Computed properties of CuSnSb (P3m1)

This crystal was modelled from AuSnSb (P3m1) by replacing Au by Cu.

PBEsol: plane-wave DFT (VASP), gave the structure
HSE06: hybrid DFT (VASP), at the PBEsol geometry
SevenNet-l3i5: machine-learned potential, relaxed for itself
r2SCAN-L: meta-GGA DFT (VASP), relaxed for itself

Computing times, on virtual CPUs of a shared AMD EPYC server
Method | k-points | One run
PBEsol (VASP) | 14×14×10 | 94 s on 1 CPU
r2SCAN-L (VASP) | 14×14×10 | 8.2 min on 4 CPUs
HSE06 (VASP) | 12×12×8 | 21 min on 16 CPUs
SevenNet-l3i5 | n/a | under 1 s on 1 CPU
One run is the wall time to compute the 3-atom cell from scratch, at fixed geometry with those k-points, plus any analysis of its bands, orbitals and charges, which differs between methods. HSE06 (VASP) takes its exact exchange from every second k-point along each axis.

PBEsol: This metal's shear constants change too much with the k-mesh or smearing to give. The Fermi velocity is from interpolated bands, which at times puts it 10 to 20% too low. HSE06 tends to make a metal's bands too wide and its moments too large, so a GGA is often nearer to measurement. r2SCAN-L is an orbital-free form of r2SCAN, which takes the density's Laplacian in place of the kinetic energy density. The density of states is a broadened average over interpolated bands, and can be 20% or more from the value at the Fermi level itself.

The crystal is trigonal (P3m1). Its primitive cell in POSCAR format:
CuSnSb
1.0
4.0059 0 0
-2.0029 3.4692 0
0 0 4.7778
Sn Sb Cu
1 1 1
Direct
0.3333 0.6667 0.2715
0.6667 0.3333 0.7497
0 0 0.9926

At 0 K, PBEsol finds no imaginary vibration at the zone centre, though SevenNet-l3i5 finds almost no stiffness against one strain. In PBEsol it is unstable against its elements.

Property | Method and value
Formation energy (eV/atom) | PBEsol gives 0.046, SevenNet-l3i5 gives 0.073, r2SCAN-L gives 0.105
Volume per atom (Å³) | PBEsol gives 22.13, SevenNet-l3i5 gives 25.03, r2SCAN-L gives 24.23
Bulk modulus (GPa) | PBEsol gives 49
Density of states at E_F (states/eV per atom) | PBEsol gives 0.42, HSE06 gives 0.35, r2SCAN-L gives 0.39
Highest phonon at Γ (cm⁻¹) | PBEsol gives 190, SevenNet-l3i5 gives 153
Mean Fermi velocity (10⁵ m/s) | PBEsol gives 10.4, HSE06 gives 12.1, r2SCAN-L gives 8.7

It has no band gap in PBEsol. It has none in HSE06 either.